Tetragonal IrCoCdSi from first principles

The starting structure is that of CoAl (Pm-3m), with Al replaced by equal parts of Cd and Si and half of the Co replaced by Ir in one ordered arrangement.

PBEsol: plane-wave DFT (VASP), gave the structure
PET-OMat-S: machine-learned potential, relaxed for itself
r2SCAN: meta-GGA DFT (VASP), at the PBEsol geometry

Computing times, on virtual CPUs of a shared Intel Xeon server
Method | k-points | One run
PBEsol (VASP) | 14×14×6 | 3.7 min on 1 CPU
r2SCAN (VASP) | 14×14×6 | 6.5 min on 2 CPUs
PET-OMat-S | n/a | under 1 s on 1 CPU
One run is the wall time to compute the 4-atom cell from scratch, at fixed geometry with those k-points, plus any analysis of its bands, orbitals and charges, which differs between methods.

The Fermi velocity is from interpolated bands, which at times puts it 10 to 20% too low. The density of states is a broadened average over interpolated bands, and can be 20% or more from the value at the Fermi level itself. The spins were started parallel, and another order may lie lower.

Property | PBEsol | PET-OMat-S | r2SCAN
Formation energy (eV/atom) | −0.326 | −0.276 | n/a
Spin moment per atom (μB) | 0.05 | n/a | 0.20
Volume per atom (Å³) | 13.51 | 14.04 | n/a
Bulk modulus (GPa) | n/a | 165 | n/a
Density of states at E_F (states/eV per atom) | 0.52 | n/a | 0.30
Highest phonon at Γ (cm⁻¹) | 384 | 368 | n/a
Mean Fermi velocity (10⁵ m/s) | 4.0 | n/a | 6.7

It has no band gap in PBEsol, and the states at the Fermi level are mainly Co d and Ir d.

At 0 K, PBEsol finds no imaginary vibration at the zone centre.

data_IrCoCdSi
_symmetry_space_group_name_H-M 'P4mm'
_symmetry_Int_Tables_number 99
_cell_length_a 2.835
_cell_length_b 2.835
_cell_length_c 6.723
_cell_angle_alpha 90
_cell_angle_beta 90
_cell_angle_gamma 90
loop_
_atom_site_label
_atom_site_fract_x
_atom_site_fract_y
_atom_site_fract_z
Si1 0 0 0.4848
Co1 0.5 0.5 0.3
Cd1 0 0 0.0157
Ir1 0.5 0.5 0.6995